Relaxed structures: CdZn3Sn2O8

One point defect at a time was put into CdZn3Sn2O8: O vacancy (next to 1 Cd, 1 Sn and 2 Zn); Sn-on-Zn antisite; Sn vacancy. The perfect cell has 28 atoms. Its lattice was held, and the atoms relaxed.

A neutral O vacancy (next to 1 Cd, 1 Sn and 2 Zn) in CdZn3Sn2O8 (R-3m), 28-atom cell, relaxed in r2SCAN:
27
Lattice="-6.2151 0 0 -3.1076 -5.3825 0 -3.1076 -1.7942 10.1371" pbc="T T T"
Sn -3.108 -1.847 0.675
O -3.108 -3.711 1.33
O -6.215 -3.719 1.375
O -4.721 -0.958 1.399
O -1.494 -0.958 1.399
Zn -7.766 -4.527 2.486
Zn -4.664 -4.527 2.486
Zn -6.215 -1.893 2.53
O -6.215 -5.372 3.701
O -7.739 -2.76 3.69
O -4.691 -2.76 3.69
O -9.323 -5.367 3.761
Sn -3.108 -1.823 4.389
Cd -6.215 -3.633 5.074
Sn -9.323 -5.255 5.737
O -3.108 -1.76 6.4
O -6.215 -1.744 6.36
O -7.764 -4.35 6.58
O -4.666 -4.35 6.58
Zn -7.685 -2.522 7.515
Zn -4.745 -2.522 7.515
Zn -6.215 -5.336 7.729
O -10.918 -6.366 8.759
O -7.727 -6.366 8.759
O -6.215 -3.557 8.815
Sn -9.323 -5.201 9.458
Cd -9.323 -1.959 10.071

A neutral O vacancy (next to 1 Cd, 1 Sn and 2 Zn) in CdZn3Sn2O8 (R-3m), 28-atom cell, relaxed in PBEsol:
27
Lattice="-6.2122 0 0 -3.1061 -5.3799 0 -3.1061 -1.7933 10.1199" pbc="T T T"
Sn -3.106 -1.851 0.672
O -3.106 -3.723 1.328
O -6.212 -3.711 1.386
O -4.727 -0.956 1.393
O -1.485 -0.956 1.393
Zn -7.763 -4.526 2.482
Zn -4.661 -4.526 2.482
Zn -6.212 -1.892 2.529
O -9.318 -5.37 3.738
O -6.212 -5.364 3.689
O -7.73 -2.767 3.681
O -4.694 -2.767 3.681
Sn -3.106 -1.825 4.385
Cd -6.212 -3.637 5.069
Sn -9.318 -5.249 5.723
O -6.212 -1.749 6.347
O -3.106 -1.753 6.403
O -7.757 -4.343 6.579
O -4.667 -4.343 6.579
Zn -7.684 -2.518 7.504
Zn -4.74 -2.518 7.504
Zn -6.212 -5.331 7.714
O -10.923 -6.36 8.742
O -7.714 -6.36 8.742
O -6.212 -3.547 8.788
Sn -9.318 -5.194 9.443
Cd -9.318 -1.963 10.048

A neutral Sn-on-Zn antisite in CdZn3Sn2O8 (R-3m), 28-atom cell, relaxed in r2SCAN:
{"group": "C2/m", "cell": {"a": 10.765, "b": 6.215, "c": 10.753, "beta": 109.49}, "sites": [["Cd", "4i", 0.2392, 0.5, 0.7452], ["O", "4i", 0.1215, 0, 0.8814], ["O", "4i", 0.1277, 0.5, 0.3887], ["O", "4i", 0.1359, 0.5, 0.8945], ["O", "4i", 0.1376, 0, 0.3855], ["O", "8j", 0.1214, 0.2532, 0.6104], ["O", "8j", 0.1223, 0.2373, 0.1109], ["Sn", "2a", 0, 0, 0], ["Sn", "4i", 0.0559, 0, 0.6786], ["Sn", "4i", 0.0614, 0.5, 0.1906], ["Zn", "2d", 0, 0.5, 0.5], ["Zn", "4e", 0.25, 0.25, 0], ["Zn", "4f", 0.25, 0.25, 0.5]]}

A neutral Sn-on-Zn antisite in CdZn3Sn2O8 (R-3m), 28-atom cell, relaxed in PBEsol:
{"group": "C2/m", "cell": {"a": 10.76, "b": 6.212, "c": 10.737, "beta": 109.51}, "sites": [["Cd", "4i", 0.2391, 0, 0.2452], ["O", "4i", 0.1228, 0.5, 0.3822], ["O", "4i", 0.1282, 0, 0.8897], ["O", "4i", 0.137, 0, 0.3948], ["O", "4i", 0.1388, 0.5, 0.8859], ["O", "8j", 0.1217, 0.2458, 0.1098], ["O", "8j", 0.1232, 0.2621, 0.6115], ["Sn", "2d", 0, 0.5, 0.5], ["Sn", "4i", 0.0556, 0.5, 0.1782], ["Sn", "4i", 0.0608, 0, 0.6911], ["Zn", "2a", 0, 0, 0], ["Zn", "4e", 0.25, 0.25, 0], ["Zn", "4f", 0.25, 0.25, 0.5]]}

A neutral Sn vacancy in CdZn3Sn2O8 (R-3m), 28-atom cell, spin-polarized, relaxed in r2SCAN:
27
Lattice="-6.2151 0 0 -3.1076 -5.3825 0 -3.1076 -1.7942 10.1371" pbc="T T T"
Cd -9.323 -5.382 0.025
Sn -3.108 -1.794 0.629
O -3.108 -3.631 1.403
O -4.698 -0.876 1.403
O -1.517 -0.876 1.403
O -6.215 -3.588 1.617
Zn -7.784 -4.494 2.543
Zn -4.646 -4.494 2.543
Zn -6.215 -1.776 2.543
O -6.215 -5.319 3.675
O -7.714 -2.723 3.675
O -4.716 -2.723 3.675
O -9.323 -5.382 3.822
Sn -3.108 -1.794 4.31
Cd -6.215 -3.588 5.068
Sn -9.323 -5.382 5.824
O -3.108 -1.794 6.257
O -7.716 -4.455 6.512
O -4.714 -4.455 6.512
O -6.215 -1.855 6.512
Zn -6.215 -5.387 7.586
Zn -7.773 -2.689 7.586
Zn -4.658 -2.689 7.586
O -11.091 -6.403 8.634
O -7.555 -6.403 8.634
O -9.323 -3.341 8.634
O -6.215 -3.588 8.793

A neutral Sn vacancy in CdZn3Sn2O8 (R-3m), 28-atom cell, spin-polarized, relaxed in PBEsol:
27
Lattice="-6.2122 0 0 -3.1061 -5.3799 0 -3.1061 -1.7933 10.1199" pbc="T T T"
Cd -9.318 -5.38 0.006
Sn -3.106 -1.793 0.614
O -3.106 -3.643 1.397
O -4.708 -0.868 1.397
O -1.504 -0.868 1.397
O -6.212 -3.587 1.609
Zn -7.735 -4.466 2.509
Zn -4.689 -4.466 2.509
Zn -6.212 -1.828 2.509
O -6.212 -5.325 3.683
O -7.718 -2.718 3.683
O -4.707 -2.718 3.683
O -9.318 -5.38 3.759
Sn -3.106 -1.793 4.352
Cd -6.212 -3.587 5.056
Sn -9.318 -5.38 5.787
O -3.106 -1.793 6.304
O -7.707 -4.45 6.495
O -4.717 -4.45 6.495
O -6.212 -1.86 6.495
Zn -6.212 -5.398 7.591
Zn -7.781 -2.681 7.591
Zn -4.643 -2.681 7.591
O -11.069 -6.391 8.639
O -7.568 -6.391 8.639
O -9.318 -3.359 8.639
O -6.212 -3.587 8.757

A neutral Sn vacancy in CdZn3Sn2O8 (R-3m), 28-atom cell, spin-polarized, relaxed in r2SCAN+D3(BJ):
27
Lattice="-6.1969 0 0 -3.0984 -5.3667 0 -3.0984 -1.7889 10.1009" pbc="T T T"
Cd -9.295 -5.367 0.018
Sn -3.098 -1.789 0.624
O -3.098 -3.622 1.396
O -4.686 -0.872 1.396
O -1.511 -0.872 1.396
O -6.197 -3.578 1.593
Zn -7.76 -4.48 2.529
Zn -4.634 -4.48 2.529
Zn -6.197 -1.773 2.529
O -6.197 -5.303 3.659
O -7.691 -2.715 3.659
O -4.703 -2.715 3.659
O -9.295 -5.367 3.804
Sn -3.098 -1.789 4.298
Cd -6.197 -3.578 5.051
Sn -9.295 -5.367 5.802
O -3.098 -1.789 6.242
O -7.693 -4.442 6.49
O -4.701 -4.442 6.49
O -6.197 -1.85 6.49
Zn -6.197 -5.372 7.566
Zn -7.751 -2.681 7.566
Zn -4.643 -2.681 7.566
O -11.045 -6.377 8.613
O -7.546 -6.377 8.613
O -9.295 -3.346 8.613
O -6.197 -3.578 8.757
